Relaxed structures: PdNiGe

In PdNiGe, one Ni atom in 8 was replaced by Mg, Mo or Bi. All runs used one cell of 24 atoms, in which the atoms and the lattice relaxed.

Mg substituting for Ni in PdNiGe (P4/nmm), 1 in 8, relaxed in r2SCAN:
{"group": "I-4m2", "cell": {"a": 7.301, "c": 12.48}, "sites": [["Ge", "8i", 0, 0.254, 0.6222], ["Ge", "8i", 0, 0.2745, 0.1297], ["Mg", "2a", 0, 0, 0], ["Ni", "2b", 0, 0, 0.5], ["Ni", "4f", 0, 0.5, 0.5028], ["Ni", "8g", 0.2492, 0.2492, 0], ["Pd", "8i", 0, 0.2357, 0.3231], ["Pd", "8i", 0, 0.2446, 0.8223]]}

Mg substituting for Ni in PdNiGe (P4/nmm), 1 in 8, relaxed in PBEsol:
{"group": "I-4m2", "cell": {"a": 7.243, "c": 12.471}, "sites": [["Ge", "8i", 0, 0.2554, 0.6228], ["Ge", "8i", 0, 0.2748, 0.1311], ["Mg", "2a", 0, 0, 0], ["Ni", "2b", 0, 0, 0.5], ["Ni", "4f", 0, 0.5, 0.5021], ["Ni", "8g", 0.2489, 0.2489, 0], ["Pd", "8i", 0, 0.2334, 0.3234], ["Pd", "8i", 0, 0.2435, 0.8221]]}

Mg substituting for Ni in PdNiGe (P4/nmm), 1 in 8, relaxed in r2SCAN+rVV10:
{"group": "I-4m2", "cell": {"a": 7.266, "c": 12.455}, "sites": [["Ge", "8i", 0, 0.2543, 0.6224], ["Ge", "8i", 0, 0.2741, 0.1299], ["Mg", "2a", 0, 0, 0], ["Ni", "2b", 0, 0, 0.5], ["Ni", "4f", 0, 0.5, 0.5026], ["Ni", "8g", 0.2491, 0.2491, 0], ["Pd", "8i", 0, 0.2354, 0.323], ["Pd", "8i", 0, 0.2444, 0.8222]]}

Mg substituting for Ni in PdNiGe (P4/nmm), 1 in 8, relaxed in HSE06:
{"group": "I-4m2", "cell": {"a": 7.248, "c": 12.562}, "sites": [["Ge", "8i", 0, 0.2545, 0.6213], ["Ge", "8i", 0, 0.2758, 0.1299], ["Mg", "2a", 0, 0, 0], ["Ni", "2b", 0, 0, 0.5], ["Ni", "4f", 0, 0.5, 0.5024], ["Ni", "8g", 0.248, 0.248, 0], ["Pd", "8i", 0, 0.2346, 0.3212], ["Pd", "8i", 0, 0.2459, 0.8204]]}

Mo substituting for Ni in PdNiGe (P4/nmm), 1 in 8, relaxed in r2SCAN:
{"group": "I-4m2", "cell": {"a": 7.245, "c": 12.69}, "sites": [["Ge", "8i", 0, 0.2485, 0.6216], ["Ge", "8i", 0, 0.2608, 0.1265], ["Mo", "2a", 0, 0, 0], ["Ni", "2b", 0, 0, 0.5], ["Ni", "4f", 0, 0.5, 0.5016], ["Ni", "8g", 0.246, 0.246, 0.5], ["Pd", "8i", 0, 0.2481, 0.3194], ["Pd", "8i", 0, 0.258, 0.8175]]}

Mo substituting for Ni in PdNiGe (P4/nmm), 1 in 8, relaxed in PBEsol:
{"group": "I-4m2", "cell": {"a": 7.189, "c": 12.672}, "sites": [["Ge", "8i", 0, 0.2485, 0.6225], ["Ge", "8i", 0, 0.2606, 0.1274], ["Mo", "2a", 0, 0, 0], ["Ni", "2b", 0, 0, 0.5], ["Ni", "4f", 0, 0.5, 0.5015], ["Ni", "8g", 0.2464, 0.2464, 0.5], ["Pd", "8i", 0, 0.247, 0.3194], ["Pd", "8i", 0, 0.258, 0.8178]]}

Mo substituting for Ni in PdNiGe (P4/nmm), 1 in 8, relaxed in r2SCAN+rVV10:
{"group": "I-4m2", "cell": {"a": 7.211, "c": 12.664}, "sites": [["Ge", "8i", 0, 0.2487, 0.6218], ["Ge", "8i", 0, 0.2609, 0.1269], ["Mo", "2a", 0, 0, 0], ["Ni", "2b", 0, 0, 0.5], ["Ni", "4f", 0, 0.5, 0.5015], ["Ni", "8g", 0.2462, 0.2462, 0.5], ["Pd", "8i", 0, 0.2474, 0.3194], ["Pd", "8i", 0, 0.2578, 0.8175]]}

Mo substituting for Ni in PdNiGe (P4/nmm), 1 in 8, relaxed in HSE06:
{"group": "I-4m2", "cell": {"a": 7.208, "c": 12.723}, "sites": [["Ge", "8i", 0, 0.2485, 0.6211], ["Ge", "8i", 0, 0.2608, 0.1255], ["Mo", "2a", 0, 0, 0], ["Ni", "2b", 0, 0, 0.5], ["Ni", "4f", 0, 0.5, 0.5017], ["Ni", "8g", 0.245, 0.245, 0.5], ["Pd", "8i", 0, 0.2481, 0.3177], ["Pd", "8i", 0, 0.2573, 0.8167]]}

Bi substituting for Ni in PdNiGe (P4/nmm), 1 in 8, relaxed in r2SCAN:
{"group": "I-4m2", "cell": {"a": 7.462, "c": 12.524}, "sites": [["Bi", "2a", 0, 0, 0], ["Ge", "8i", 0, 0.2581, 0.6202], ["Ge", "8i", 0, 0.3023, 0.1403], ["Ni", "2b", 0, 0, 0.5], ["Ni", "4f", 0, 0.5, 0.5016], ["Ni", "8g", 0.2474, 0.2474, 0.5], ["Pd", "8i", 0, 0.2109, 0.3249], ["Pd", "8i", 0, 0.2611, 0.821]]}

Bi substituting for Ni in PdNiGe (P4/nmm), 1 in 8, relaxed in PBEsol:
{"group": "I-4m2", "cell": {"a": 7.391, "c": 12.524}, "sites": [["Bi", "2a", 0, 0, 0], ["Ge", "8i", 0, 0.2612, 0.6209], ["Ge", "8i", 0, 0.3014, 0.1429], ["Ni", "2b", 0, 0, 0.5], ["Ni", "4f", 0, 0.5, 0.0006], ["Ni", "8g", 0.2478, 0.2478, 0.5], ["Pd", "8i", 0, 0.2082, 0.3265], ["Pd", "8i", 0, 0.2572, 0.8208]]}

Bi substituting for Ni in PdNiGe (P4/nmm), 1 in 8, relaxed in r2SCAN+rVV10:
{"group": "I-4m2", "cell": {"a": 7.416, "c": 12.514}, "sites": [["Bi", "2a", 0, 0, 0], ["Ge", "8i", 0, 0.2593, 0.6202], ["Ge", "8i", 0, 0.3015, 0.1412], ["Ni", "2b", 0, 0, 0.5], ["Ni", "4f", 0, 0.5, 0.5005], ["Ni", "8g", 0.248, 0.248, 0.5], ["Pd", "8i", 0, 0.2103, 0.3255], ["Pd", "8i", 0, 0.2592, 0.8206]]}

Bi substituting for Ni in PdNiGe (P4/nmm), 1 in 8, relaxed in HSE06:
{"group": "I-4m2", "cell": {"a": 7.377, "c": 12.676}, "sites": [["Bi", "2a", 0, 0, 0], ["Ge", "8i", 0, 0.261, 0.6186], ["Ge", "8i", 0, 0.3024, 0.1432], ["Ni", "2b", 0, 0, 0.5], ["Ni", "4f", 0, 0.5, 0.0022], ["Ni", "8g", 0.2494, 0.2494, 0], ["Pd", "8i", 0, 0.2086, 0.3246], ["Pd", "8i", 0, 0.2589, 0.8187]]}
